Relaxed structures: GeSi2O6

Biaxial strain was applied to GeSi2O6 in the (001) plane. Positive strain is tensile. Indices refer to the conventional cell of the ordered crystal (C222). On the hexagonal axes of the simpler crystal in which Si and Ge aren't told apart, (001) is of the type {0001}. The atoms and the rest of the lattice relaxed, so that the only stress is the imposed one.

GeSi2O6 (C222), -1.6% biaxial strain in the (001) plane, relaxed in PBEsol (Quantum ESPRESSO):
{"group": "C222", "cell": {"a": 5.05, "b": 8.886, "c": 5.768}, "sites": [["Ge", "2b", 0, 0.5, 0], ["O", "4h", 0, 0.216, 0.5], ["O", "8l", 0.2102, 0.3966, 0.1745], ["Si", "4k", 0.25, 0.25, 0.3359]]}

GeSi2O6 (C222), -0.8% biaxial strain in the (001) plane, relaxed in PBEsol (Quantum ESPRESSO):
{"group": "C222", "cell": {"a": 5.091, "b": 8.959, "c": 5.713}, "sites": [["Ge", "2b", 0, 0.5, 0], ["O", "4h", 0, 0.2168, 0.5], ["O", "8l", 0.209, 0.3959, 0.174], ["Si", "4k", 0.25, 0.25, 0.3359]]}

GeSi2O6 (C222), +0.8% biaxial strain in the (001) plane, relaxed in PBEsol (Quantum ESPRESSO):
{"group": "C222", "cell": {"a": 5.173, "b": 9.103, "c": 5.601}, "sites": [["Ge", "2b", 0, 0.5, 0], ["O", "4h", 0, 0.2182, 0.5], ["O", "8l", 0.2067, 0.3947, 0.173], ["Si", "4k", 0.25, 0.25, 0.3358]]}

GeSi2O6 (C222), +1.6% biaxial strain in the (001) plane, relaxed in PBEsol (Quantum ESPRESSO):
{"group": "C222", "cell": {"a": 5.214, "b": 9.175, "c": 5.543}, "sites": [["Ge", "2b", 0, 0.5, 0], ["O", "4h", 0, 0.2187, 0.5], ["O", "8l", 0.2058, 0.3942, 0.1724], ["Si", "4k", 0.25, 0.25, 0.3358]]}

GeSi2O6 (C222), +1.6% biaxial strain in the (001) plane, other dimensions held, relaxed in PBEsol (Quantum ESPRESSO):
{"group": "C222", "cell": {"a": 5.214, "b": 9.175, "c": 5.657}, "sites": [["Ge", "2b", 0, 0.5, 0], ["O", "4h", 0, 0.2188, 0.5], ["O", "8l", 0.2023, 0.3935, 0.1736], ["Si", "4k", 0.25, 0.25, 0.3366]]}
